Relaxed structures: CuAsS

Films of CuAsS with (001) faces were cut to different thicknesses. Each has the bulk's composition, and bare surfaces. The in-plane lattice was held at the bulk's, and all atoms relaxed.

CuAsS (Pnma), relaxed in PBEsol (SIESTA):
{"group": "Pnma", "cell": {"a": 11.297, "b": 3.8, "c": 5.413}, "sites": [["As", "4c", 0.0158, 0.75, 0.6518], ["Cu", "4c", 0.1778, 0.75, 0.9423], ["S", "4c", 0.1697, 0.25, 0.1697]]}

The (001) surface of CuAsS (Pnma), 5.5 Å film, relaxed in PBE (VASP):
12
Lattice="11.4307 0 0 0 3.8301 0 0 0 17.7829" pbc="T T F"
As 11.166 0.958 6.807
S 7.552 0.958 6.973
Cu 3.437 0.958 7.544
As 5.671 0.958 8.059
S 1.408 0.958 8.222
Cu 9.309 0.958 8.391
Cu 2.121 2.873 9.392
S 10.022 2.873 9.56
As 5.76 2.873 9.724
Cu 7.994 2.873 10.238
S 3.878 2.873 10.81
As 0.265 2.873 10.976

The (001) surface of CuAsS (Pnma), 5.5 Å film, relaxed in PBEsol (SIESTA):
12
Lattice="11.2971 0 0 0 3.8 0 0 0 17.7829" pbc="T T F"
As 10.998 0.95 6.799
S 7.499 0.95 6.979
Cu 3.362 0.95 7.578
As 5.595 0.95 8.059
S 1.348 0.95 8.263
Cu 9.179 0.95 8.458
Cu 2.118 2.85 9.325
S 9.949 2.85 9.52
As 5.703 2.85 9.724
Cu 7.935 2.85 10.205
S 3.798 2.85 10.803
As 0.299 2.85 10.984

The (001) surface of CuAsS (Pnma), 8.2 Å film, relaxed in PBE (VASP):
18
Lattice="11.4307 0 0 0 3.8301 0 0 0 20.516" pbc="T T F"
As 11.167 0.958 6.743
S 7.676 0.958 6.982
Cu 3.577 0.958 7.446
S 1.525 0.958 8.079
As 5.795 0.958 8.064
Cu 9.426 0.958 8.418
Cu 2.16 2.873 9.234
As 5.963 2.873 9.729
S 9.621 2.873 9.785
S 3.906 2.873 10.731
As 0.247 2.873 10.787
Cu 7.875 2.873 11.282
Cu 3.71 0.958 12.098
S 7.241 0.958 12.437
As 0.08 0.958 12.452
Cu 9.293 0.958 13.07
S 1.961 0.958 13.534
As 5.452 0.958 13.773

The (001) surface of CuAsS (Pnma), 8.2 Å film, relaxed in PBEsol (SIESTA):
18
Lattice="11.2971 0 0 0 3.8 0 0 0 20.516" pbc="T T F"
As 10.988 0.95 6.736
S 7.623 0.95 6.975
Cu 3.493 0.95 7.579
As 5.735 0.95 8.085
S 1.428 0.95 8.151
Cu 9.294 0.95 8.486
Cu 2.205 2.85 9.191
As 5.957 2.85 9.738
S 9.525 2.85 9.783
S 3.876 2.85 10.733
As 0.308 2.85 10.778
Cu 7.854 2.85 11.325
Cu 3.646 0.95 12.03
As 0.086 0.95 12.431
S 7.076 0.95 12.365
Cu 9.141 0.95 12.937
S 1.974 0.95 13.541
As 5.339 0.95 13.78

The (001) surface of CuAsS (Pnma), 10.9 Å film, relaxed in PBE (VASP):
24
Lattice="11.4307 0 0 0 3.8301 0 0 0 23.2492" pbc="T T F"
As 11.021 0.958 6.663
S 7.523 0.958 7.019
Cu 3.443 0.958 7.528
S 1.35 0.958 8.038
As 5.669 0.958 8.139
Cu 9.33 0.958 8.384
Cu 2.01 2.873 9.151
S 9.527 2.873 9.744
As 5.854 2.873 9.808
S 3.72 2.873 10.68
As 0.132 2.873 10.79
Cu 7.789 2.873 11.26
Cu 3.642 0.958 11.989
As 11.298 0.958 12.459
S 7.711 0.958 12.57
As 5.577 0.958 13.441
S 1.904 0.958 13.505
Cu 9.42 0.958 14.098
Cu 2.101 2.873 14.866
As 5.762 2.873 15.11
S 10.08 2.873 15.211
Cu 7.988 2.873 15.721
S 3.908 2.873 16.231
As 0.41 2.873 16.587

The (001) surface of CuAsS (Pnma), 10.9 Å film, relaxed in PBEsol (SIESTA):
24
Lattice="11.2971 0 0 0 3.8 0 0 0 23.2492" pbc="T T F"
As 10.818 0.95 6.661
S 7.439 0.95 7.043
Cu 3.347 0.95 7.669
S 1.238 0.95 8.103
As 5.59 0.95 8.206
Cu 9.186 0.95 8.466
Cu 2.001 2.85 9.119
S 9.405 2.85 9.744
As 5.803 2.85 9.867
S 3.635 2.85 10.682
As 0.159 2.85 10.797
Cu 7.742 2.85 11.303
Cu 3.555 0.95 11.947
As 11.138 0.95 12.452
S 7.663 0.95 12.567
As 5.494 0.95 13.382
S 1.892 0.95 13.505
Cu 9.297 0.95 14.131
Cu 2.111 2.85 14.783
As 5.707 2.85 15.043
S 10.059 2.85 15.146
Cu 7.95 2.85 15.58
S 3.859 2.85 16.206
As 0.479 2.85 16.588
